Relaxed structures: In2Al2AsSb3

In In2Al2AsSb3, one In atom in 8 was replaced by Si, Zn or Pb. All runs used one cell of 32 atoms, in which the atoms and the lattice relaxed.

In2Al2AsSb3 (C2), relaxed in r2SCAN:
{"group": "C2", "cell": {"a": 8.801, "b": 12.473, "c": 6.238, "beta": 134.83}, "sites": [["Al", "4c", 0.2364, 0.2456, 0], ["As", "2a", 0, 0.1343, 0], ["In", "4c", 0.2386, 0.0046, 0.4771], ["Sb", "2a", 0, 0.6339, 0], ["Sb", "2b", 0, 0.3658, 0.5], ["Sb", "2b", 0, 0.8658, 0.5]]}

In2Al2AsSb3 (C2), relaxed in PBEsol:
{"group": "C2", "cell": {"a": 8.775, "b": 12.398, "c": 6.218, "beta": 134.83}, "sites": [["Al", "4c", 0.2365, 0.2456, 0], ["As", "2a", 0, 0.1338, 0], ["In", "4c", 0.2387, 0.0046, 0.4775], ["Sb", "2a", 0, 0.6339, 0], ["Sb", "2b", 0, 0.366, 0.5], ["Sb", "2b", 0, 0.8659, 0.5]]}

Si substituting for In in In2Al2AsSb3 (C2), 1 in 8, relaxed in r2SCAN:
32
Lattice="-0.0029 -8.8704 0.0253 -8.7524 -4.4558 6.2099 -8.752 -4.4204 -6.184" pbc="T T T"
Sb -10.937 -11.094 -4.505
Sb -6.562 -11.081 -4.479
Sb -6.551 -6.638 -4.431
Al -11.107 -13.318 -3.059
Al -10.866 -8.862 -3.069
Al -6.683 -8.891 -2.973
Al -6.447 -4.383 -2.971
As -8.798 -8.856 -1.665
Sb -8.803 -4.459 -1.671
As -13.131 -13.31 -1.624
Sb -13.129 -8.872 -1.629
Sb -4.378 -8.962 -1.51
As -4.376 -4.302 -1.511
In -8.8 -10.988 -0.056
Si -4.376 -2.307 -0.085
In -13.131 -15.421 -0.009
In -13.13 -11.187 -0.009
In -8.768 -6.756 -0.042
In -4.377 -6.535 -0.037
Sb -2.3 -2.239 1.527
Sb -6.455 -11.11 1.554
Sb -10.945 -6.665 1.706
Sb -6.57 -6.675 1.678
Sb -10.956 -11.091 1.778
Al -6.403 -8.898 3.126
Al -6.64 -4.443 3.115
Al -10.826 -13.344 3.236
Al -11.059 -8.837 3.239
Sb -8.703 -8.912 4.539
As -8.707 -4.438 4.52
In -8.707 -6.57 6.128
In -8.74 -11.209 6.168

Si substituting for In in In2Al2AsSb3 (C2), 1 in 8, relaxed in PBEsol:
32
Lattice="-0.0048 -8.8395 0.008 -8.755 -4.4302 6.1558 -8.7547 -4.4189 -6.1474" pbc="T T T"
Sb -10.941 -11.061 -4.507
Sb -6.568 -11.046 -4.478
Sb -6.55 -6.625 -4.41
Al -11.112 -13.281 -3.065
Al -10.874 -8.836 -3.065
Al -6.688 -8.872 -2.957
Al -6.448 -4.375 -2.955
As -8.809 -8.834 -1.663
Sb -8.806 -4.449 -1.669
As -13.136 -13.268 -1.63
Sb -13.133 -8.847 -1.63
Sb -4.381 -8.929 -1.514
As -4.378 -4.289 -1.503
In -8.812 -10.961 -0.074
In -8.772 -6.742 -0.058
In -4.38 -6.515 -0.05
Si -4.378 -2.296 -0.082
In -13.137 -15.376 -0.037
In -13.135 -11.155 -0.025
Sb -6.465 -11.062 1.51
Sb -2.295 -2.221 1.501
Sb -6.574 -6.644 1.639
Sb -10.964 -11.051 1.744
Sb -10.946 -6.633 1.671
Al -6.405 -8.864 3.083
Al -6.637 -4.419 3.082
Al -10.829 -13.298 3.198
Al -11.063 -8.802 3.2
Sb -8.706 -8.874 4.488
As -8.702 -4.419 4.484
In -8.743 -11.167 6.098
In -8.702 -6.546 6.074

Zn substituting for In in In2Al2AsSb3 (C2), 1 in 8, relaxed in r2SCAN:
32
Lattice="0.0134 -8.7783 -0.008 -8.7377 -4.3701 6.2154 -8.7523 -4.3815 -6.2441" pbc="T T T"
Sb -10.949 -10.954 -4.588
Sb -6.561 -10.964 -4.573
Sb -6.561 -6.573 -4.555
Al -11.039 -13.192 -3.119
Al -10.804 -8.727 -3.109
Al -6.627 -8.776 -3.031
Al -6.406 -4.373 -3.032
As -13.109 -13.149 -1.715
Sb -8.742 -13.149 -1.7
Sb -13.115 -8.756 -1.704
As -8.744 -8.771 -1.696
Sb -4.368 -8.885 -1.574
As -4.373 -4.274 -1.608
In -13.104 -15.241 -0.081
In -13.109 -11.057 -0.081
In -8.731 -6.672 -0.073
In -4.364 -6.468 -0.118
Zn -4.367 -2.319 -0.082
In -8.703 -10.862 -0.044
Sb -6.415 -10.963 1.553
Sb -2.323 -2.197 1.568
Sb -10.929 -10.954 1.669
Sb -10.927 -6.562 1.655
Sb -6.539 -6.568 1.651
Al -6.424 -8.802 3.122
Al -6.667 -4.34 3.128
Al -10.835 -13.156 3.193
Al -11.074 -8.751 3.188
Sb -8.728 -8.752 4.534
As -8.735 -4.373 4.536
In -8.736 -11.054 6.153
In -8.765 -6.465 6.191

Zn substituting for In in In2Al2AsSb3 (C2), 1 in 8, relaxed in PBEsol:
32
Lattice="0.0098 -8.7367 -0.0091 -8.7114 -4.3521 6.1822 -8.7273 -4.3651 -6.2136" pbc="T T T"
Sb -10.924 -10.905 -4.568
Sb -6.548 -10.914 -4.556
Sb -6.542 -6.545 -4.537
Al -11.008 -13.137 -3.106
Al -10.772 -8.686 -3.095
Al -6.605 -8.738 -3.014
Al -6.385 -4.356 -3.017
As -13.074 -13.092 -1.706
Sb -8.718 -13.089 -1.696
Sb -13.077 -8.719 -1.702
As -8.718 -8.734 -1.685
Sb -4.357 -8.853 -1.559
As -4.362 -4.251 -1.591
In -13.07 -15.176 -0.084
In -13.072 -11.008 -0.084
In -8.703 -6.643 -0.073
In -4.354 -6.443 -0.122
Zn -4.355 -2.312 -0.084
In -8.679 -10.816 -0.04
In -0.028 -2.086 -0.019
Sb -6.39 -10.914 1.531
Sb -2.325 -2.186 1.548
Sb -10.894 -6.533 1.64
Sb -6.518 -6.538 1.64
Sb -10.899 -10.906 1.653
Al -6.409 -8.766 3.105
Al -6.649 -4.316 3.111
Al -10.81 -13.097 3.176
Al -11.044 -8.714 3.17
Sb -8.705 -8.711 4.507
As -8.711 -4.357 4.517
In -8.717 -11.003 6.121

Pb substituting for In in In2Al2AsSb3 (C2), 1 in 8, relaxed in r2SCAN:
32
Lattice="-0.0043 -8.8959 -0.0176 -8.8069 -4.4398 6.2693 -8.8088 -4.4646 -6.2896" pbc="T T T"
Sb -6.641 -6.706 -4.661
Sb -11.004 -11.113 -4.6
Sb -6.607 -11.14 -4.611
Sb -10.951 -6.653 -4.508
Al -11.124 -13.317 -3.072
Al -10.886 -8.903 -3.069
Al -6.74 -8.897 -3.129
Al -6.501 -4.508 -3.148
Sb -4.408 -8.796 -1.761
As -4.407 -4.607 -1.805
As -13.215 -13.342 -1.698
Sb -13.213 -8.898 -1.683
As -8.791 -8.896 -1.694
Sb -8.779 -4.455 -1.685
In -13.216 -15.468 -0.088
In -13.214 -11.226 -0.079
In -8.768 -11.026 -0.099
In -8.811 -6.775 -0.069
Pb -4.402 -2.355 -0.096
In -4.406 -6.58 -0.039
Sb -10.98 -11.143 1.611
Sb -11.014 -6.681 1.677
Sb -6.617 -6.652 1.688
Sb -6.669 -11.089 1.762
Al -10.882 -13.334 3.142
Al -11.118 -8.945 3.123
Al -6.497 -8.857 3.215
Al -6.732 -4.442 3.219
As -8.831 -13.332 4.577
Sb -8.839 -8.892 4.584
In -8.809 -11.211 6.202
In -8.85 -6.567 6.188

Pb substituting for In in In2Al2AsSb3 (C2), 1 in 8, relaxed in PBEsol:
32
Lattice="-0.006 -8.8684 -0.0136 -8.7864 -4.4305 6.2381 -8.7868 -4.4497 -6.2523" pbc="T T T"
Sb -10.964 -11.089 -4.564
Sb -6.587 -11.104 -4.572
Sb -6.617 -6.677 -4.622
Sb -10.924 -6.643 -4.514
Al -11.105 -13.288 -3.056
Al -10.869 -8.885 -3.056
Al -6.734 -8.871 -3.106
Al -6.486 -4.483 -3.11
Sb -4.398 -8.734 -1.756
As -13.184 -13.311 -1.677
Sb -13.182 -8.873 -1.672
As -8.783 -8.865 -1.682
As -4.395 -4.581 -1.748
Sb -8.77 -4.453 -1.677
In -13.186 -15.428 -0.074
In -13.183 -11.194 -0.079
In -8.771 -10.996 -0.11
In -8.8 -6.76 -0.06
Pb -4.394 -2.312 -0.113
In -4.396 -6.556 0.004
Sb -10.964 -11.105 1.615
Sb -6.656 -11.065 1.726
Sb -10.992 -6.663 1.682
Sb -6.615 -6.643 1.687
Al -10.848 -13.298 3.133
Al -11.09 -8.911 3.128
Al -6.476 -8.841 3.195
Al -6.708 -4.439 3.196
As -8.8 -13.291 4.557
Sb -8.806 -8.879 4.56
In -8.808 -6.554 6.141
In -8.779 -11.185 6.179
